Relaxed structures: MgZrCu4

One point defect at a time was put into MgZrCu4: Mg vacancy; Mg-on-Zr antisite. The perfect cell has 24 atoms. Its lattice was held, and the atoms relaxed.

MgZrCu4 (F-43m), relaxed in GAM (VASP):
{"group": "F-43m", "cell": {"a": 7.174}, "sites": [["Cu", "16e", 0.125, 0.125, 0.625], ["Mg", "4a", 0, 0, 0], ["Zr", "4c", 0.25, 0.25, 0.25]]}

A neutral Mg vacancy in MgZrCu4 (F-43m), 24-atom cell, relaxed in r2SCAN (our DFT code):
{"group": "P-43m", "cell": {"a": 7.005}, "sites": [["Cu", "4e", 0.3764, 0.3764, 0.6236], ["Cu", "12i", 0.1294, 0.1294, 0.6205], ["Mg", "3c", 0, 0.5, 0.5], ["Zr", "4e", 0.2246, 0.2246, 0.2246]]}

A neutral Mg vacancy in MgZrCu4 (F-43m), 24-atom cell, relaxed in PBEsol (our DFT code):
{"group": "P-43m", "cell": {"a": 6.967}, "sites": [["Cu", "4e", 0.3762, 0.3762, 0.6238], ["Cu", "12i", 0.129, 0.129, 0.6208], ["Mg", "3c", 0, 0.5, 0.5], ["Zr", "4e", 0.2256, 0.2256, 0.2256]]}

A neutral Mg vacancy in MgZrCu4 (F-43m), 24-atom cell, relaxed in GAM (VASP):
{"group": "P-43m", "cell": {"a": 7.174}, "sites": [["Cu", "4e", 0.3753, 0.3753, 0.6247], ["Cu", "12i", 0.1264, 0.1264, 0.6236], ["Mg", "3c", 0, 0.5, 0.5], ["Zr", "4e", 0.2399, 0.2399, 0.2399]]}

A neutral Mg-on-Zr antisite in MgZrCu4 (F-43m), 24-atom cell, relaxed in r2SCAN (our DFT code):
{"group": "P-43m", "cell": {"a": 7.005}, "sites": [["Cu", "4e", 0.1241, 0.1241, 0.8759], ["Cu", "12i", 0.1225, 0.3739, 0.6261], ["Mg", "1b", 0.5, 0.5, 0.5], ["Mg", "4e", 0.2564, 0.2564, 0.2564], ["Zr", "3d", 0, 0, 0.5]]}

A neutral Mg-on-Zr antisite in MgZrCu4 (F-43m), 24-atom cell, relaxed in PBEsol (our DFT code):
{"group": "P-43m", "cell": {"a": 6.967}, "sites": [["Cu", "4e", 0.1242, 0.1242, 0.8758], ["Cu", "12i", 0.1222, 0.3737, 0.6263], ["Mg", "1b", 0.5, 0.5, 0.5], ["Mg", "4e", 0.2558, 0.2558, 0.2558], ["Zr", "3d", 0, 0, 0.5]]}

A neutral Mg-on-Zr antisite in MgZrCu4 (F-43m), 24-atom cell, relaxed in GAM (VASP):
{"group": "P-43m", "cell": {"a": 7.174}, "sites": [["Cu", "4e", 0.1248, 0.1248, 0.8752], ["Cu", "12i", 0.1239, 0.3744, 0.6256], ["Mg", "1b", 0.5, 0.5, 0.5], ["Mg", "4e", 0.2545, 0.2545, 0.2545], ["Zr", "3d", 0, 0, 0.5]]}
